Relaxed structures: NbMoN2

Hydrostatic pressure was applied to NbMoN2. The atoms and the lattice relaxed at each pressure.

NbMoN2 (P-6m2), unstable to distortion according to a learned potential, relaxed in r2SCAN (VASP):
{"group": "P-6m2", "cell": {"a": 2.916, "c": 11.303}, "sites": [["Mo", "2h", "1/3", "2/3", 0.3779], ["N", "1b", 0, 0, 0.5], ["N", "1c", "1/3", "2/3", 0], ["N", "2i", "2/3", "1/3", 0.256], ["Nb", "2g", 0, 0, 0.1282]]}

NbMoN2 (P-6m2), at 2.5 GPa, relaxed in r2SCAN (VASP):
{"group": "P-6m2", "cell": {"a": 2.908, "c": 11.283}, "sites": [["Mo", "2h", "1/3", "2/3", 0.3778], ["N", "1b", 0, 0, 0.5], ["N", "1c", "1/3", "2/3", 0], ["N", "2i", "2/3", "1/3", 0.256], ["Nb", "2g", 0, 0, 0.1282]]}

NbMoN2 (P-6m2), at 2.5 GPa, relaxed in PBEsol (VASP):
{"group": "P-6m2", "cell": {"a": 2.887, "c": 11.206}, "sites": [["Mo", "2h", "1/3", "2/3", 0.3772], ["N", "1b", 0, 0, 0.5], ["N", "1c", "1/3", "2/3", 0], ["N", "2i", "2/3", "1/3", 0.256], ["Nb", "2g", 0, 0, 0.1285]]}

NbMoN2 (P-6m2), at 5 GPa, relaxed in r2SCAN (VASP):
{"group": "P-6m2", "cell": {"a": 2.9, "c": 11.265}, "sites": [["Mo", "2h", "1/3", "2/3", 0.3777], ["N", "1b", 0, 0, 0.5], ["N", "1c", "1/3", "2/3", 0], ["N", "2i", "2/3", "1/3", 0.256], ["Nb", "2g", 0, 0, 0.1282]]}

NbMoN2 (P-6m2), at 7.5 GPa, relaxed in r2SCAN (VASP):
{"group": "P-6m2", "cell": {"a": 2.892, "c": 11.248}, "sites": [["Mo", "2h", "1/3", "2/3", 0.3777], ["N", "1b", 0, 0, 0.5], ["N", "1c", "1/3", "2/3", 0], ["N", "2i", "2/3", "1/3", 0.2559], ["Nb", "2g", 0, 0, 0.1282]]}

NbMoN2 (P-6m2), at 7.5 GPa, relaxed in PBEsol (VASP):
{"group": "P-6m2", "cell": {"a": 2.872, "c": 11.171}, "sites": [["Mo", "2h", "1/3", "2/3", 0.3771], ["N", "1b", 0, 0, 0.5], ["N", "1c", "1/3", "2/3", 0], ["N", "2i", "2/3", "1/3", 0.256], ["Nb", "2g", 0, 0, 0.1284]]}

NbMoN2 (P-6m2), at 10 GPa, relaxed in r2SCAN (VASP):
{"group": "P-6m2", "cell": {"a": 2.885, "c": 11.232}, "sites": [["Mo", "2h", "1/3", "2/3", 0.3776], ["N", "1b", 0, 0, 0.5], ["N", "1c", "1/3", "2/3", 0], ["N", "2i", "2/3", "1/3", 0.2559], ["Nb", "2g", 0, 0, 0.1281]]}
